Relaxed structures: YScAl2N4

Films of YScAl2N4 with (11-20) faces were cut to different thicknesses. Each has the bulk's composition, and bare surfaces. The in-plane lattice was held at the bulk's, and all atoms relaxed.

The (11-20) surface of YScAl2N4 (R-3m), 4.7 Å film, relaxed in PBEsol (VASP):
24
Lattice="10.177 0 0 -0.9518 5.306 0 0 0 16.1123" pbc="T T F"
Y -0.476 2.653 6.321
Sc 5.089 0 6.515
N 8.508 0.354 6.516
N 0.718 4.952 6.516
N 6.145 2.116 6.595
N 3.08 3.19 6.595
Al 2.375 1.402 6.759
Al 6.85 3.904 6.759
Y 0 0 8.056
N 3.794 0.632 8.056
Al 7.341 1.269 8.056
N 0.901 2.163 8.056
Sc 4.613 2.653 8.056
N 8.324 3.143 8.056
Al 1.884 4.037 8.056
N 5.432 4.674 8.056
Al 2.375 1.402 9.354
Al 6.85 3.904 9.354
N 6.145 2.116 9.517
N 3.08 3.19 9.517
Sc 5.089 0 9.597
N 8.508 0.354 9.596
N 0.718 4.952 9.596
Y -0.476 2.653 9.791

The (11-20) surface of YScAl2N4 (R-3m), 6.2 Å film, relaxed in PBEsol (VASP):
32
Lattice="10.177 0 0 -0.9518 5.306 0 0 0 17.6685" pbc="T T F"
Y -0.476 2.653 6.162
N 8.594 0.383 6.444
N 0.631 4.923 6.444
Sc 5.089 0 6.483
N 6.034 2.14 6.552
N 3.192 3.166 6.552
Al 2.372 1.379 6.888
Al 6.853 3.927 6.888
Al 7.361 1.291 7.526
Al 1.864 4.015 7.526
N 0.915 2.201 7.798
N 8.31 3.105 7.798
N 3.743 0.552 7.916
N 5.482 4.754 7.916
Y 0 0 7.984
Sc 4.613 2.653 8.005
Sc 5.089 0 9.663
Y -0.476 2.653 9.685
N 5.958 2.101 9.753
N 3.267 3.205 9.753
N 8.786 0.452 9.871
N 0.44 4.854 9.871
Al 2.34 1.362 10.142
Al 6.885 3.944 10.142
Al 7.329 1.274 10.781
Al 1.896 4.032 10.781
N 3.668 0.513 11.117
N 5.558 4.793 11.117
N 1.107 2.27 11.224
Sc 4.613 2.653 11.186
N 8.118 3.036 11.224
Y 0 0 11.506

The (11-20) surface of YScAl2N4 (R-3m), 7.8 Å film, relaxed in PBEsol (VASP):
40
Lattice="10.177 0 0 -0.9518 5.306 0 0 0 19.2247" pbc="T T F"
Y -0.476 2.653 6.199
N 8.478 0.375 6.485
N 0.747 4.931 6.485
Sc 5.089 0 6.565
N 6.063 2.07 6.626
N 3.162 3.236 6.626
Al 2.386 1.406 6.825
Al 6.839 3.9 6.825
N 0.928 2.142 7.85
N 8.297 3.164 7.85
Y 0 0 7.894
Al 7.357 1.307 7.932
Al 1.868 3.999 7.932
Sc 4.613 2.653 8.019
N 3.719 0.65 8.076
N 5.506 4.656 8.076
Sc 5.089 0 9.612
N 8.584 0.542 9.612
Al 2.478 1.271 9.612
N 6.168 2.081 9.612
Y -0.476 2.653 9.612
N 3.057 3.225 9.612
Al 6.747 4.035 9.612
N 0.641 4.764 9.612
N 3.719 0.65 11.148
N 5.506 4.656 11.148
Sc 4.613 2.653 11.206
Y 0 0 11.33
Al 7.357 1.307 11.293
Al 1.868 3.999 11.293
N 0.928 2.142 11.375
N 8.297 3.164 11.375
Al 2.386 1.406 12.399
Al 6.839 3.9 12.399
N 6.063 2.07 12.599
N 3.162 3.236 12.599
Sc 5.089 0 12.66
N 8.478 0.375 12.74
N 0.747 4.931 12.74
Y -0.476 2.653 13.025
